Crystal record: Ba4SnH10 (I4/m)

This crystal was derived from Ba4SnF10 (I4/m) by replacing F by H.

HSE06: hybrid DFT (VASP), gave the structure
r2SCAN: meta-GGA DFT (VASP), relaxed for itself
PET-MAD-S 1.6: machine-learned potential, relaxed for itself

Computing times, on virtual CPUs of a shared Intel Xeon server
Method | k-points | One run
HSE06 (VASP) | 3×3×3 | 4.2 min on 8 CPUs
r2SCAN (VASP) | 5×5×5 | 4.5 min on 6 CPUs
M06-SX (VASP) | 3×3×3 | 4.1 min on 8 CPUs
PET-MAD-S 1.6 | n/a | under 1 s on 1 CPU
One run is the wall time to compute the 15-atom cell from scratch, at fixed geometry with those k-points, plus any analysis of its bands, orbitals and charges, which differs between methods. Semilocal runs correct the energies, forces and stresses of HSE06 (VASP) for a coarse k-mesh, and a single run's time leaves them out.

A machine-learned potential finds that this structure, once disturbed, distorts and gains at least 52 meV per atom. The HSE06 k-mesh is coarse, which can put its gap about 0.05 eV off.

The crystal is tetragonal (I4/m). Its primitive cell in extended XYZ format, in Å:
15
Lattice="-4.8593 4.8593 3.0738 4.8593 -4.8593 3.0738 4.8593 4.8593 -3.0738" pbc="T T T"
H 0 4.859 1.537
H 4.859 0 1.537
H 1.846 0.919 4.702
H 3.013 3.94 -1.628
H 5.778 3.013 1.628
H -0.919 1.846 1.446
H 3.013 3.94 1.628
H 1.846 0.919 1.446
H -0.919 1.846 4.702
H 5.778 3.013 -1.628
Sn 0 0 0
Ba 3.873 1.982 0
Ba 0.986 2.877 3.074
Ba 1.982 5.845 0
Ba 2.877 -0.986 3.074

Ba has 8 H at 2.69 to 2.71 Å; Sn has 8 H at 2.52 Å.

At 0 K, PET-MAD-S 1.6 finds it unstable, with imaginary vibration at the zone centre (down to 287i cm⁻¹).

Property | HSE06 | r2SCAN | PET-MAD-S 1.6
Band gap (eV) | 1.87 | 1.30 | n/a
Formation energy (eV/atom) | −0.289 | −0.322 | −0.340
Volume per atom (Å³) | 19.35 | 19.36 | 18.82
Bulk modulus (GPa) | n/a | n/a | 28
Harmonic-mean electron mass (m_e) | 0.770 | 0.798 | n/a
Harmonic-mean hole mass (m_e) | 0.58 | 0.60 | n/a

In HSE06 the gap is indirect. PBEsol in the program VASP disagrees on the band gap, giving 0.78 eV.